Crystal record: MgRh5 (P-62m)

MgRh5 was modelled from MgCu5 (P-62m) by replacing Cu by Rh.

Method
Structure relaxed by r2SCAN in our DFT code. Relaxed separately: the hybrid HSE06 (our DFT code).

Computing times, on virtual CPUs of a shared AMD EPYC server
Method | k-points | One run
r2SCAN (our DFT code) | 10×10×9 | 73 s on 1 CPU
TM (VASP) | 10×10×9 | not given
r2SCAN+D3(BJ) (our DFT code) | 10×10×9 | 56 s on 1 CPU
HSEsol (our DFT code) | 8×8×7 | 2 min on 6 CPUs
HSE06 (our DFT code) | 8×8×7 | 2.3 min on 6 CPUs
One run is the wall time to compute the 6-atom cell from scratch, at fixed geometry with those k-points, plus any analysis of its bands, orbitals and charges, which differs between methods.

The plasma energy is the unscreened one, from the bands' slopes on the Fermi surface, which was sampled on a fine grid of its own, and not on the k-mesh. It is not the plasmon's energy, which is shifted by transitions between bands. Among metals that have been measured, Drude fits to optical data mostly come within 10% of such values for simple and noble metals. They are up to about 40% lower for transition metals and their compounds, and lower still for strongly correlated ones. The mean over directions is a root mean square. The resistivity is only the part that phonons cause in a perfect, ordered crystal, by the Boltzmann equation with harmonic phonons and no thermal expansion. In tests, half of 74 compounds measured 1.1 to 2 times r2SCAN's value, or 1.2 to 2.1 times PBEsol's, in part from their defects. A quarter measured more, carbides often several times as much, and a few about a third less than was computed. The mean over directions is the inverse of the mean conductivity, and is near a polycrystal's value. HSE06 tends to make a metal's bands too wide and its moments too large, so a GGA is often nearer to measurement.

Structure
The crystal is hexagonal (P-62m). Its primitive cell in fractional coordinates:
a, b, c = 4.718, 4.718, 4.381 Å; α, β, γ = 90°, 90°, 120°
Mg 0 0 0
Rh 0.3333 0.6667 0
Rh 0.6667 0.3333 0
Rh 0.3424 0 0.5
Rh 0.6576 0.6576 0.5
Rh 0 0.3424 0.5

Properties
Property | r2SCAN | HSE06
Formation energy (eV/atom) | −0.104 | −0.138
Volume per atom (Å³) | 14.07 | 13.86
Resistivity from phonons at 300 K (mean over directions), in μΩ cm | 30.6 | n/a
Drude plasma energy (mean over directions), in eV | 3.39 | n/a

It has no band gap in r2SCAN, and the states at the Fermi level are mainly Rh d. It has none in HSEsol or HSE06 either.

Stability
At 0 K, r2SCAN finds no imaginary vibration in a supercell of 162 atoms.